Relaxed structures: InS

In InS, one S atom in 16 was replaced by Rh or Ir. All runs used one cell of 32 atoms, in which the atoms and the lattice relaxed.

Rh substituting for S in InS (Pnnm), 1 in 16, relaxed in r2SCAN:
32
Lattice="-8.8243 0.105 0 4.4122 -0.0525 7.9128 -0.1025 10.7261 0" pbc="T T T"
In -8.316 1.072 0
In -3.878 1.402 0
S -8.636 3.83 0
S -4.517 3.859 0
Rh -0.641 6.138 0
S -4.459 7.132 0
In -0.543 8.901 0
In -5.113 9.567 0
In -7.525 6.735 1.84
In -2.698 6.847 1.835
S -2.234 1.783 1.931
In -6.165 4.199 1.946
In -1.497 4.186 1.915
S -6.716 1.724 1.996
S -6.701 9.157 1.963
S -2.154 9.279 2.021
S -4.337 7.057 3.815
In -3.863 1.382 3.908
S -4.485 3.85 3.912
In -4.988 9.501 3.875
In 0.549 1.329 4.005
S -0.073 3.797 4.001
In -0.576 9.448 4.038
S 0.075 7.004 4.098
S -2.304 1.672 5.916
S 2.259 9.226 5.891
S 2.178 1.73 5.982
In -1.753 4.146 5.966
In 2.915 4.133 5.998
S -2.289 9.104 5.95
In -3.113 6.682 6.073
In 1.715 6.795 6.078

Rh substituting for S in InS (Pnnm), 1 in 16, relaxed in PBEsol:
32
Lattice="-8.339 0.1408 0 4.1695 -0.0704 7.8014 -0.1399 10.7654 0" pbc="T T T"
In -7.976 1.175 0
In -3.704 1.429 0
S -4.134 3.908 0
S -8.023 3.96 0
Rh -0.685 6.124 0
S -4.435 7.136 0
In -0.524 8.888 0
In -4.856 9.619 0
In -7.063 6.781 1.802
In -2.61 6.911 1.813
S -1.977 1.741 1.908
In -5.867 4.2 1.921
In -1.502 4.217 1.889
S -6.228 1.684 1.977
S -6.48 9.275 1.964
S -2.186 9.381 1.989
S -4.252 7.037 3.773
In -4.668 9.525 3.846
In -3.723 1.436 3.851
S -4.108 3.944 3.864
S 0.062 3.873 3.938
In 0.447 1.366 3.951
S -0.082 6.966 4.029
In -0.498 9.455 3.955
S -2.059 1.614 5.824
S -2.311 9.204 5.838
S 1.983 9.31 5.812
S 2.193 1.67 5.894
In -1.698 4.13 5.88
In 2.667 4.147 5.913
In -2.893 6.71 6
In 1.56 6.841 5.988

Rh substituting for S in InS (Pnnm), 1 in 16, relaxed in r2SCAN+rVV10+SOC:
32
Lattice="-8.4855 0.1263 0 4.2427 -0.0632 7.8497 -0.1238 10.7833 0" pbc="T T T"
In -8.066 1.127 0
In -3.756 1.422 0
S -8.231 3.893 0
S -4.267 3.899 0
Rh -0.652 6.16 0
S -4.42 7.163 0
In -0.53 8.931 0
In -4.921 9.631 0
In -7.197 6.787 1.822
In -2.631 6.894 1.828
S -2.072 1.773 1.919
In -5.956 4.218 1.933
In -1.491 4.222 1.901
S -6.381 1.718 1.983
S -6.529 9.249 1.964
S -2.17 9.35 2.003
S -4.269 7.078 3.796
In -3.755 1.413 3.878
S -4.233 3.907 3.886
In -4.769 9.553 3.864
In 0.488 1.35 3.971
S 0.01 3.844 3.964
In -0.526 9.49 3.985
S -0.026 7.015 4.054
S 2.073 9.287 5.847
S -2.139 1.655 5.866
S 2.171 1.71 5.931
In -1.713 4.155 5.917
In 2.752 4.159 5.949
S -2.287 9.186 5.886
In -2.954 6.724 6.028
In 1.612 6.831 6.022

Rh substituting for S in InS (Pnnm), 1 in 16, relaxed in HSE06:
32
Lattice="-9.0069 0.0939 0 4.5035 -0.047 7.9111 -0.0924 10.6179 0" pbc="T T T"
In -8.429 1.014 0
In -3.944 1.388 0
S -8.868 3.771 0
S -4.651 3.82 0
Rh -0.628 6.066 0
S -4.476 7.057 0
In -0.561 8.815 0
In -5.213 9.459 0
In -7.7 6.664 1.839
In -2.737 6.781 1.839
S -2.326 1.775 1.931
In -1.497 4.134 1.92
In -6.276 4.159 1.944
S -6.795 9.05 1.949
S -6.897 1.714 1.995
S -2.152 9.187 2.024
S -4.379 6.986 3.811
In -3.922 1.356 3.905
S -4.618 3.795 3.903
In -5.111 9.398 3.865
In 0.581 1.309 4.006
S -0.114 3.748 4.008
In -0.608 9.351 4.047
S 0.125 6.939 4.1
S -2.394 1.667 5.916
S 2.352 9.14 5.887
S 2.178 1.728 5.981
In -1.772 4.112 5.967
In 3.006 4.087 5.991
S -2.292 9.003 5.962
In -3.197 6.617 6.072
In 1.766 6.734 6.072

Ir substituting for S in InS (Pnnm), 1 in 16, relaxed in r2SCAN:
32
Lattice="-8.8084 0.1298 0 4.4042 -0.0649 7.9031 -0.1446 10.7385 0" pbc="T T T"
In -8.293 1.08 0
In -3.88 1.415 0
S -8.558 3.893 0
S -4.512 3.874 0
Ir -0.68 6.142 0
S -4.523 7.157 0
In -0.601 8.911 0
In -5.167 9.594 0
In -2.724 6.887 1.796
S -2.221 1.797 1.919
In -6.166 4.219 1.94
In -1.486 4.196 1.901
In -7.553 6.741 1.862
S -6.704 1.736 1.995
S -6.755 9.175 1.959
S -2.191 9.319 2.026
S -4.362 7.07 3.782
In -3.859 1.393 3.897
S -4.479 3.864 3.906
In -5.017 9.517 3.858
In 0.545 1.328 4.006
S -0.075 3.799 3.997
In -0.612 9.452 4.045
S 0.043 7.005 4.121
S -2.3 1.671 5.908
S -2.351 9.11 5.944
S 2.214 9.254 5.877
S 2.183 1.732 5.984
In 2.918 4.131 6.002
In -1.762 4.154 5.963
In -3.149 6.676 6.041
In 1.68 6.822 6.108

Ir substituting for S in InS (Pnnm), 1 in 16, relaxed in PBEsol:
32
Lattice="-8.34 0.1603 0 4.17 -0.0801 7.7934 -0.1735 10.7754 0" pbc="T T T"
In -7.979 1.197 0
In -3.704 1.433 0
S -4.133 3.909 0
S -7.991 4.017 0
Ir -0.697 6.13 0
S -4.504 7.16 0
In -0.559 8.895 0
In -4.913 9.644 0
In -7.087 6.786 1.826
In -2.644 6.945 1.776
S -1.966 1.748 1.899
In -5.868 4.213 1.919
In -1.511 4.226 1.889
S -6.238 1.692 1.971
S -6.535 9.292 1.963
S -2.214 9.412 1.988
S -4.275 7.048 3.746
In -3.725 1.442 3.845
In -4.701 9.537 3.836
In 0.445 1.362 3.948
S 0.065 3.873 3.937
S -4.105 3.953 3.856
S -0.105 6.968 4.048
In -0.531 9.457 3.957
S -2.068 1.612 5.822
S -2.365 9.212 5.831
S 1.956 9.331 5.806
S 2.204 1.668 5.894
In -1.698 4.133 5.875
In 2.659 4.146 5.904
In -2.917 6.706 5.968
In 1.526 6.864 6.018

Ir substituting for S in InS (Pnnm), 1 in 16, relaxed in r2SCAN+rVV10+SOC:
32
Lattice="-8.4979 0.1502 0 4.2489 -0.0751 7.8385 -0.1635 10.788 0" pbc="T T T"
In -8.077 1.143 0
In -3.76 1.43 0
S -4.272 3.904 0
S -8.199 3.96 0
Ir -0.687 6.155 0
S -4.496 7.184 0
In -0.578 8.93 0
In -4.993 9.653 0
In -7.246 6.786 1.842
In -2.672 6.928 1.788
S -2.063 1.782 1.908
In -5.966 4.237 1.926
In -1.49 4.229 1.897
S -6.401 1.731 1.976
S -6.601 9.261 1.959
S -2.206 9.382 2.003
S -4.301 7.09 3.765
In -4.817 9.563 3.849
In -3.758 1.42 3.87
S -4.24 3.917 3.875
In 0.491 1.345 3.969
S 0.009 3.842 3.963
In -0.568 9.488 3.99
S -0.052 7.014 4.073
S 2.043 9.307 5.835
S -2.152 1.656 5.862
S 2.186 1.707 5.93
In -1.717 4.162 5.912
In 2.759 4.154 5.942
S -2.352 9.186 5.88
In -2.997 6.711 5.996
In 1.577 6.853 6.05

Ir substituting for S in InS (Pnnm), 1 in 16, relaxed in HSE06:
32
Lattice="-8.9683 0.1208 0 4.4842 -0.0604 7.9013 -0.1377 10.6407 0" pbc="T T T"
In -8.377 1.017 0
In -3.941 1.405 0
S -8.747 3.84 0
S -4.629 3.845 0
Ir -0.692 6.073 0
S -4.544 7.088 0
In -0.628 8.836 0
In -5.259 9.497 0
In -2.756 6.831 1.79
S -2.304 1.79 1.916
In -1.474 4.141 1.9
In -6.264 4.19 1.937
In -7.724 6.68 1.858
S -6.84 9.082 1.948
S -6.863 1.729 1.994
S -2.19 9.237 2.033
S -4.392 7.006 3.771
In -5.127 9.423 3.845
In -3.907 1.368 3.894
S -4.599 3.813 3.898
In 0.577 1.308 4.007
S -0.115 3.752 4.004
S 0.092 6.946 4.13
In -0.642 9.363 4.057
S -2.379 1.669 5.908
S 2.294 9.177 5.868
S 2.18 1.73 5.985
In -1.78 4.13 5.964
In 3.011 4.081 6.001
In -3.24 6.62 6.043
S -2.356 9.022 5.954
In 1.728 6.77 6.112
